Relaxed structures: InSe

In InSe, one In atom in 16 was replaced by Si, Ga or Hg. All runs used one cell of 32 atoms, in which the atoms and the lattice relaxed.

Si substituting for In in InSe (P63/mmc), 1 in 16, relaxed in r2SCAN+D3(BJ):
{"group": "P3m1", "cell": {"a": 8.035, "c": 16.849}, "sites": [["In", "1a", 0, 0, 0.32], ["In", "1c", "2/3", "1/3", 0.6686], ["In", "1c", "2/3", "1/3", 0.8345], ["In", "3d", 0.1664, 0.3329, 0.6674], ["In", "3d", 0.1669, 0.3337, 0.8327], ["In", "3d", 0.5037, 0.0073, 0.333], ["In", "3d", 0.5074, 0.0148, 0.1684], ["Se", "1a", 0, 0, 0.5921], ["Se", "1a", 0, 0, 0.9076], ["Se", "1c", "2/3", "1/3", 0.0838], ["Se", "1c", "2/3", "1/3", 0.4129], ["Se", "3d", 0.0016, 0.5008, 0.9091], ["Se", "3d", 0.152, 0.3039, 0.1017], ["Se", "3d", 0.1624, 0.3247, 0.401], ["Se", "3d", 0.5002, 0.0005, 0.5927], ["Si", "1a", 0, 0, 0.1625]]}

Si substituting for In in InSe (P63/mmc), 1 in 16, relaxed in rVV10:
{"group": "P3m1", "cell": {"a": 8.202, "c": 16.837}, "sites": [["In", "1a", 0, 0, 0.3219], ["In", "1c", "2/3", "1/3", 0.6662], ["In", "1c", "2/3", "1/3", 0.8358], ["In", "3d", 0.1667, 0.3335, 0.6656], ["In", "3d", 0.1671, 0.3341, 0.8341], ["In", "3d", 0.5023, 0.0046, 0.3358], ["In", "3d", 0.5066, 0.0131, 0.1672], ["Se", "1a", 0, 0, 0.5889], ["Se", "1a", 0, 0, 0.9103], ["Se", "1c", "2/3", "1/3", 0.0815], ["Se", "1c", "2/3", "1/3", 0.4153], ["Se", "3d", 0.0016, 0.5008, 0.9126], ["Se", "3d", 0.1517, 0.3033, 0.0969], ["Se", "3d", 0.1617, 0.3234, 0.4059], ["Se", "3d", 0.5, 0.0001, 0.5886], ["Si", "1a", 0, 0, 0.1602]]}

Ga substituting for In in InSe (P63/mmc), 1 in 16, relaxed in r2SCAN+D3(BJ):
{"group": "P3m1", "cell": {"a": 8.006, "c": 16.995}, "sites": [["Ga", "1a", 0, 0, 0.1663], ["In", "1a", 0, 0, 0.3219], ["In", "1c", "2/3", "1/3", 0.6685], ["In", "1c", "2/3", "1/3", 0.8325], ["In", "3d", 0.1666, 0.3333, 0.6684], ["In", "3d", 0.1667, 0.3334, 0.8321], ["In", "3d", 0.501, 0.0021, 0.332], ["In", "3d", 0.5022, 0.0044, 0.1687], ["Se", "1a", 0, 0, 0.5935], ["Se", "1a", 0, 0, 0.9069], ["Se", "1c", "2/3", "1/3", 0.091], ["Se", "1c", "2/3", "1/3", 0.4082], ["Se", "3d", 0, 0.5, 0.5935], ["Se", "3d", 0.0006, 0.5003, 0.9073], ["Se", "3d", 0.1589, 0.3179, 0.0988], ["Se", "3d", 0.1636, 0.3272, 0.403]]}

Ga substituting for In in InSe (P63/mmc), 1 in 16, relaxed in rVV10:
{"group": "P3m1", "cell": {"a": 8.181, "c": 16.938}, "sites": [["Ga", "1a", 0, 0, 0.1648], ["In", "1a", 0, 0, 0.3239], ["In", "1c", "2/3", "1/3", 0.6669], ["In", "1c", "2/3", "1/3", 0.8344], ["In", "3d", 0.1666, 0.3333, 0.6666], ["In", "3d", 0.1667, 0.3334, 0.8337], ["In", "3d", 0.5007, 0.0014, 0.3337], ["In", "3d", 0.5017, 0.0034, 0.167], ["Se", "1a", 0, 0, 0.5901], ["Se", "1a", 0, 0, 0.9101], ["Se", "1c", "2/3", "1/3", 0.0883], ["Se", "1c", "2/3", "1/3", 0.4111], ["Se", "3d", 0.0008, 0.5004, 0.9107], ["Se", "3d", 0.1589, 0.3179, 0.0952], ["Se", "3d", 0.1637, 0.3274, 0.4066], ["Se", "3d", 0.5, 0, 0.5901]]}

Hg substituting for In in InSe (P63/mmc), 1 in 16, spin-polarized, relaxed in r2SCAN+D3(BJ):
{"group": "P3m1", "cell": {"a": 8.083, "c": 16.716}, "sites": [["Hg", "1a", 0, 0, 0.1776], ["In", "1a", 0, 0, 0.3369], ["In", "1c", "2/3", "1/3", 0.6674], ["In", "1c", "2/3", "1/3", 0.8343], ["In", "3d", 0.0023, 0.5012, 0.3296], ["In", "3d", 0.0078, 0.5039, 0.1624], ["In", "3d", 0.1666, 0.3331, 0.8343], ["In", "3d", 0.1668, 0.3336, 0.6675], ["Se", "1a", 0, 0, 0.5933], ["Se", "1a", 0, 0, 0.9084], ["Se", "1c", "2/3", "1/3", 0.0948], ["Se", "1c", "2/3", "1/3", 0.4032], ["Se", "3d", 0.0001, 0.5001, 0.9084], ["Se", "3d", 0.1649, 0.3298, 0.0919], ["Se", "3d", 0.1687, 0.3375, 0.4078], ["Se", "3d", 0.5, 0.0001, 0.5929]]}

Hg substituting for In in InSe (P63/mmc), 1 in 16, spin-polarized, relaxed in rVV10:
{"group": "P3m1", "cell": {"a": 8.246, "c": 16.777}, "sites": [["Hg", "1a", 0, 0, 0.1761], ["In", "1a", 0, 0, 0.3382], ["In", "1c", "2/3", "1/3", 0.666], ["In", "1c", "2/3", "1/3", 0.8353], ["In", "3d", 0.0022, 0.5011, 0.331], ["In", "3d", 0.0078, 0.5039, 0.1615], ["In", "3d", 0.1665, 0.3331, 0.8353], ["In", "3d", 0.1668, 0.3336, 0.6662], ["Se", "1a", 0, 0, 0.5905], ["Se", "1a", 0, 0, 0.9111], ["Se", "1c", "2/3", "1/3", 0.0923], ["Se", "1c", "2/3", "1/3", 0.4062], ["Se", "3d", 0.0001, 0.5, 0.9108], ["Se", "3d", 0.1653, 0.3306, 0.0891], ["Se", "3d", 0.1689, 0.3378, 0.4108], ["Se", "3d", 0.5, 0, 0.5901]]}
